Relaxed structures: ZnS

Biaxial strain was applied to ZnS in the (001) plane. Positive strain is tensile. The atoms and the rest of the lattice relaxed, so that the only stress is the imposed one.

ZnS (F-43m), -1.5% biaxial strain in the (001) plane, relaxed in PBEsol (VASP):
{"group": "I-4m2", "cell": {"a": 3.732, "c": 5.455}, "sites": [["S", "2d", 0, 0.5, 0.75], ["Zn", "2a", 0, 0, 0]]}

ZnS (F-43m), -1.5% biaxial strain in the (001) plane, relaxed in LDA (Quantum ESPRESSO) (doubtful):
{"group": "I-4m2", "cell": {"a": 3.688, "c": 5.39}, "sites": [["S", "2d", 0, 0.5, 0.75], ["Zn", "2a", 0, 0, 0]]}

ZnS (F-43m), -1.5% biaxial strain in the (001) plane, relaxed in r2SCAN (VASP):
{"group": "I-4m2", "cell": {"a": 3.753, "c": 5.486}, "sites": [["S", "2d", 0, 0.5, 0.75], ["Zn", "2a", 0, 0, 0]]}

ZnS (F-43m), -1.5% biaxial strain in the (001) plane, relaxed in PBE (CP2K):
{"group": "I-4m2", "cell": {"a": 3.796, "c": 5.543}, "sites": [["S", "2d", 0, 0.5, 0.75], ["Zn", "2a", 0, 0, 0]]}

ZnS (F-43m), +1.5% biaxial strain in the (001) plane, relaxed in PBEsol (VASP):
{"group": "I-4m2", "cell": {"a": 3.846, "c": 5.26}, "sites": [["S", "2d", 0, 0.5, 0.75], ["Zn", "2a", 0, 0, 0]]}

ZnS (F-43m), +1.5% biaxial strain in the (001) plane, relaxed in LDA (Quantum ESPRESSO) (doubtful):
{"group": "I-4m2", "cell": {"a": 3.8, "c": 5.193}, "sites": [["S", "2d", 0, 0.5, 0.75], ["Zn", "2a", 0, 0, 0]]}

ZnS (F-43m), +1.5% biaxial strain in the (001) plane, relaxed in r2SCAN (VASP):
{"group": "I-4m2", "cell": {"a": 3.868, "c": 5.29}, "sites": [["S", "2d", 0, 0.5, 0.75], ["Zn", "2a", 0, 0, 0]]}

ZnS (F-43m), +1.5% biaxial strain in the (001) plane, relaxed in PBE (CP2K):
{"group": "I-4m2", "cell": {"a": 3.911, "c": 5.353}, "sites": [["S", "2c", 0, 0.5, 0.25], ["Zn", "2a", 0, 0, 0]]}

ZnS (F-43m), +3% biaxial strain in the (001) plane, relaxed in PBEsol (VASP):
{"group": "I-4m2", "cell": {"a": 3.903, "c": 5.158}, "sites": [["S", "2d", 0, 0.5, 0.75], ["Zn", "2a", 0, 0, 0]]}

ZnS (F-43m), +3% biaxial strain in the (001) plane, relaxed in LDA (Quantum ESPRESSO) (doubtful):
{"group": "I-4m2", "cell": {"a": 3.856, "c": 5.091}, "sites": [["S", "2d", 0, 0.5, 0.75], ["Zn", "2a", 0, 0, 0]]}

ZnS (F-43m), +3% biaxial strain in the (001) plane, relaxed in r2SCAN (VASP):
{"group": "I-4m2", "cell": {"a": 3.925, "c": 5.192}, "sites": [["S", "2d", 0, 0.5, 0.75], ["Zn", "2a", 0, 0, 0]]}

ZnS (F-43m), +3% biaxial strain in the (001) plane, relaxed in PBE (CP2K):
{"group": "I-4m2", "cell": {"a": 3.969, "c": 5.255}, "sites": [["S", "2d", 0, 0.5, 0.75], ["Zn", "2a", 0, 0, 0]]}

ZnS (F-43m), +3% biaxial strain in the (001) plane, other dimensions held, relaxed in PBEsol (VASP):
{"group": "I-4m2", "cell": {"a": 3.903, "c": 5.359}, "sites": [["S", "2d", 0, 0.5, 0.75], ["Zn", "2a", 0, 0, 0]]}

ZnS (F-43m), +3% biaxial strain in the (001) plane, other dimensions held, relaxed in LDA (Quantum ESPRESSO) (doubtful):
{"group": "I-4m2", "cell": {"a": 3.856, "c": 5.294}, "sites": [["S", "2d", 0, 0.5, 0.75], ["Zn", "2a", 0, 0, 0]]}

ZnS (F-43m), +3% biaxial strain in the (001) plane, other dimensions held, relaxed in r2SCAN (VASP):
{"group": "I-4m2", "cell": {"a": 3.925, "c": 5.389}, "sites": [["S", "2d", 0, 0.5, 0.75], ["Zn", "2a", 0, 0, 0]]}

ZnS (F-43m), +3% biaxial strain in the (001) plane, other dimensions held, relaxed in PBE (CP2K):
{"group": "I-4m2", "cell": {"a": 3.969, "c": 5.45}, "sites": [["S", "2d", 0, 0.5, 0.75], ["Zn", "2a", 0, 0, 0]]}
